Relaxed structures: Mo2O3S3

In Mo2O3S3, every Mo atom was replaced by Cr or W. Each began in the structure of Mo2O3S3, and the atoms and the lattice relaxed within its symmetry.

Cr2O3S3 (Cmm2), held on the lattice of Mo2O3S3, relaxed in PBE+D3(BJ) (doubtful):
{"group": "Cmm2", "cell": {"a": 7.063, "b": 9.062, "c": 5.511}, "sites": [["Cr", "2a", 0, 0, 0.0795], ["Cr", "2b", 0, 0.5, 0.9301], ["O", "2b", 0, 0.5, 0.6448], ["O", "4d", 0.2203, 0.5, 0.0537], ["S", "2a", 0, 0, 0.4393], ["S", "4e", 0, 0.2159, 0.8995]]}
